Pb2IrO3 (Immm)

Pb2IrO3 was derived from Ba2IrO3 (Immm) by replacing Ba by Pb.

How was it computed?
We optimised the atoms and lattice with plane-wave r2SCAN in our DFT code, keeping the symmetry. For comparison we relaxed it with the hybrid HSE06 (our DFT code), PBEsol (our DFT code) and the machine-learned potential SevenNet-0.

Computing times, on virtual CPUs of a shared AMD EPYC server
Method | k-points | One run
r2SCAN (our DFT code) | 12×12×12 | 1.8 min on 1 CPU
r2SCAN (VASP) | 12×12×12 | not given
PBEsol (our DFT code) | 12×12×12 | 88 s on 1 CPU
r2SCAN (our DFT code, second run) | 12×12×12 | 63 s on 1 CPU
r2SCAN-L (VASP) | 12×12×12 | not given
HSEsol (our DFT code) | 10×10×10 | 46 s on 8 CPUs
HSE06 (our DFT code) | 10×10×10 | 48 s on 8 CPUs
SevenNet-0 | n/a | under 1 s on 1 CPU
One run is the wall time to compute the 6-atom cell from scratch, at fixed geometry with those k-points, plus any analysis of its bands, orbitals and charges, which differs between methods.

A machine-learned potential finds that this structure, once disturbed, distorts and gains at least 74 meV per atom. HSE06 tends to make a metal's bands too wide and its moments too large, so a GGA is often nearer to measurement. The density of states is a broadened average over interpolated bands, and can be 20% or more from the value at the Fermi level itself.

Where are the atoms?
The crystal is orthorhombic (Immm). Its primitive cell in JSON:
{"lattice_angstrom": [[-3.8237, 0.0, 0.0], [0.0, 3.8229, 0.0], [1.9118, -1.9115, -6.5071]], "species": ["O", "O", "O", "Pb", "Pb", "Ir"], "fractional": [[0.5, 0.0, 0.0], [0.8395, 0.8395, 0.679], [0.1605, 0.1605, 0.321], [0.6508, 0.6508, 0.3017], [0.3492, 0.3492, 0.6983], [0.0, 0.0, 0.0]]}

What is known of its stability?
At 0 K, r2SCAN finds it unstable, with imaginary vibration at the zone centre (down to 129i cm⁻¹).

What does the calculation predict?
Property | r2SCAN | HSE06 | PBEsol | SevenNet-0
Formation energy (eV/atom) | −0.767 | −0.563 | −0.693 | −0.725
Volume per atom (Å³) | 15.85 | 15.76 | 15.59 | 15.96
Density of states at E_F (states/eV per atom) | 0.28 | 0.23 | 0.30 | n/a
Highest phonon at Γ (cm⁻¹) | 754 | 777 | 781 | 517

It has no band gap in r2SCAN, and the states at the Fermi level are mainly Ir d and O p. It has none in HSEsol or HSE06 either.